Relaxed structures: Cs2HgS2

In Cs2HgS2, one Hg atom in 6 was replaced by Al or Ag. All runs used one cell of 30 atoms, in which the atoms and the lattice relaxed.

Cs2HgS2 (P21/c), relaxed in PBEsol (VASP):
{"group": "P2_1/c", "cell": {"a": 4.523, "b": 10.096, "c": 7.918, "beta": 90.02}, "sites": [["Cs", "4e", 0.4999, 0.6665, 0.895], ["Hg", "2a", 0, 0, 0], ["S", "4e", 0, 0.593, 0.2333]]}

Al substituting for Hg in Cs2HgS2 (P21/c), 1 in 6, spin-polarized, relaxed in PBEsol (VASP):
{"group": "P-1", "cell": {"a": 9.095, "b": 10.143, "c": 11.998, "alpha": 89.87, "beta": 78.6, "gamma": 89.8}, "sites": [["Al", "1h", 0.5, 0.5, 0.5], ["Cs", "2i", 0.0691, 0.3316, 0.5366], ["Cs", "2i", 0.0697, 0.1674, 0.0354], ["Cs", "2i", 0.2619, 0.8358, 0.6334], ["Cs", "2i", 0.2623, 0.6641, 0.1303], ["Cs", "2i", 0.4014, 0.1649, 0.703], ["Cs", "2i", 0.4054, 0.3311, 0.2003], ["Hg", "1d", 0.5, 0, 0], ["Hg", "2i", 0.168, 0.9985, 0.3327], ["Hg", "2i", 0.1711, 0.5002, 0.8263], ["S", "2i", 0.0099, 0.094, 0.7568], ["S", "2i", 0.012, 0.4061, 0.2588], ["S", "2i", 0.3212, 0.9068, 0.9121], ["S", "2i", 0.3348, 0.5897, 0.4171], ["S", "2i", 0.3444, 0.094, 0.4221], ["S", "2i", 0.3452, 0.4066, 0.9204]]}

Ag substituting for Hg in Cs2HgS2 (P21/c), 1 in 6, spin-polarized, relaxed in PBEsol (VASP):
{"group": "P-1", "cell": {"a": 9.111, "b": 10.158, "c": 11.923, "alpha": 89.75, "beta": 77.59, "gamma": 89.67}, "sites": [["Ag", "1h", 0.5, 0.5, 0.5], ["Cs", "2i", 0.0707, 0.1654, 0.0348], ["Cs", "2i", 0.0746, 0.3337, 0.5348], ["Cs", "2i", 0.26, 0.6659, 0.1333], ["Cs", "2i", 0.2707, 0.8323, 0.6307], ["Cs", "2i", 0.4017, 0.3331, 0.2061], ["Cs", "2i", 0.404, 0.1679, 0.6973], ["Hg", "1d", 0.5, 0, 0], ["Hg", "2i", 0.1621, 0.9959, 0.3326], ["Hg", "2i", 0.1714, 0.5005, 0.831], ["S", "2i", 0.0057, 0.4057, 0.2575], ["S", "2i", 0.0154, 0.0937, 0.7566], ["S", "2i", 0.3237, 0.9064, 0.9117], ["S", "2i", 0.3248, 0.5916, 0.4132], ["S", "2i", 0.3397, 0.0872, 0.4207], ["S", "2i", 0.3484, 0.4068, 0.9197]]}
